Relaxed structures: B2NP

In B2NP, a fraction x of the P atoms was replaced by As. Every composition used one cell of 12 atoms with 3 of these sites, and the atoms and the lattice relaxed.

B2NP (P3m1), relaxed in LDA (VASP):
{"group": "P3m1", "cell": {"a": 2.858, "c": 4.828}, "sites": [["B", "1a", 0, 0, 0.9676], ["B", "1b", "1/3", "2/3", 0.5403], ["N", "1b", "1/3", "2/3", 0.8677], ["P", "1a", 0, 0, 0.3744]]}

B2NAs (P3m1), relaxed in LDA (VASP):
{"group": "P3m1", "cell": {"a": 2.966, "c": 4.981}, "sites": [["As", "1a", 0, 0, 0.3733], ["B", "1a", 0, 0, 0.9612], ["B", "1b", "1/3", "2/3", 0.5503], ["N", "1b", "1/3", "2/3", 0.8651]]}
